Relaxed structures: V4Rh5

The outermost plane of Rh on both faces of a (100) film of V4Rh5 was replaced by Co, Ru or Ir. The film has 18 atoms in its cell. They relaxed, at the in-plane lattice that an earlier step gave it.

A (100) film of V4Rh5, about 8 Å thick ({110} on the underlying cubic axes), relaxed in PBEsol:
18
Lattice="8.0029 0 0 0 3.7475 0 0 0 19.8513" pbc="T T F"
Rh 2.355 0 6.651
Rh 5.648 0 6.651
V 0 0 6.75
Rh 4.001 1.874 7.849
V 1.394 1.874 7.991
V 6.609 1.874 7.991
Rh 2.657 0 9.237
Rh 5.346 0 9.237
V 0 0 9.455
V 4.001 1.874 10.396
Rh 1.345 1.874 10.614
Rh 6.658 1.874 10.614
V 2.608 0 11.86
V 5.395 0 11.86
Rh 0 0 12.002
V 4.001 1.874 13.101
Rh 1.647 1.874 13.2
Rh 6.356 1.874 13.2

A (100) film of V4Rh5, about 8 Å thick ({110} on the underlying cubic axes), with Co for the outermost Rh, spin-polarized, relaxed in PBEsol:
18
Lattice="8.0029 0 0 0 3.7475 0 0 0 19.5492" pbc="T T F"
V 0 0 6.567
Co 2.227 0 6.659
Co 5.776 0 6.659
Rh 4.001 1.874 7.648
V 1.374 1.874 7.821
V 6.629 1.874 7.821
Rh 2.655 0 9.078
Rh 5.348 0 9.078
V 0 0 9.349
V 4.001 1.874 10.2
Rh 1.346 1.874 10.471
Rh 6.657 1.874 10.471
V 2.628 0 11.728
V 5.375 0 11.728
Rh 0 0 11.901
Co 1.774 1.874 12.891
Co 6.229 1.874 12.891
V 4.001 1.874 12.983

A (100) film of V4Rh5, about 8 Å thick ({110} on the underlying cubic axes), with Ru for the outermost Rh, relaxed in PBEsol:
18
Lattice="8.0029 0 0 0 3.7475 0 0 0 19.5492" pbc="T T F"
V 0 0 6.482
Ru 2.273 0 6.514
Ru 5.729 0 6.514
Rh 4.001 1.874 7.704
V 1.382 1.874 7.785
V 6.621 1.874 7.785
Rh 2.63 0 9.076
Rh 5.373 0 9.076
V 0 0 9.325
V 4.001 1.874 10.225
Rh 1.371 1.874 10.474
Rh 6.632 1.874 10.474
Rh 0 0 11.845
V 2.62 0 11.764
V 5.383 0 11.764
Ru 1.728 1.874 13.035
Ru 6.275 1.874 13.035
V 4.001 1.874 13.068

A (100) film of V4Rh5, about 8 Å thick ({110} on the underlying cubic axes), with Ir for the outermost Rh, relaxed in PBEsol:
18
Lattice="8.0029 0 0 0 3.7475 0 0 0 19.5492" pbc="T T F"
V 0 0 6.458
Ir 2.383 0 6.526
Ir 5.62 0 6.526
Rh 4.001 1.874 7.688
V 1.389 1.874 7.779
V 6.614 1.874 7.779
Rh 2.66 0 9.118
Rh 5.343 0 9.118
V 0 0 9.29
V 4.001 1.874 10.259
Rh 1.341 1.874 10.431
Rh 6.662 1.874 10.431
V 2.613 0 11.77
V 5.39 0 11.77
Rh 0 0 11.861
Ir 1.618 1.874 13.023
Ir 6.385 1.874 13.023
V 4.001 1.874 13.092
